Relaxed structures: In2Ga4AlSb7

In In2Ga4AlSb7, every Sb atom was replaced by P or As. Each began in the structure of In2Ga4AlSb7, and the atoms and the lattice relaxed within its symmetry.

In2Ga4AlP7 (R3m), relaxed in PBEsol (VASP):
{"group": "R3m", "cell": {"a": 3.935, "c": 67.671}, "sites": [["Al", "3a", 0, 0, 0.7127], ["Ga", "3a", 0, 0, 0.1438], ["Ga", "3a", 0, 0, 0.2874], ["Ga", "3a", 0, 0, 0.8563], ["Ga", "3a", 0, 0, 0.9999], ["In", "3a", 0, 0, 0.4279], ["In", "3a", 0, 0, 0.5716], ["P", "3a", 0, 0, 0.1091], ["P", "3a", 0, 0, 0.2528], ["P", "3a", 0, 0, 0.3904], ["P", "3a", 0, 0, 0.5341], ["P", "3a", 0, 0, 0.6777], ["P", "3a", 0, 0, 0.8214], ["P", "3a", 0, 0, 0.9651]]}

In2Ga4AlAs7 (R3m), relaxed in PBEsol (VASP):
{"group": "R3m", "cell": {"a": 4.092, "c": 70.301}, "sites": [["Al", "3a", 0, 0, 0.7128], ["As", "3a", 0, 0, 0.1089], ["As", "3a", 0, 0, 0.2526], ["As", "3a", 0, 0, 0.3905], ["As", "3a", 0, 0, 0.5341], ["As", "3a", 0, 0, 0.6778], ["As", "3a", 0, 0, 0.8214], ["As", "3a", 0, 0, 0.9651], ["Ga", "3a", 0, 0, 0.1437], ["Ga", "3a", 0, 0, 0.2873], ["Ga", "3a", 0, 0, 0.8563], ["Ga", "3a", 0, 0, 0], ["In", "3a", 0, 0, 0.4279], ["In", "3a", 0, 0, 0.5716]]}
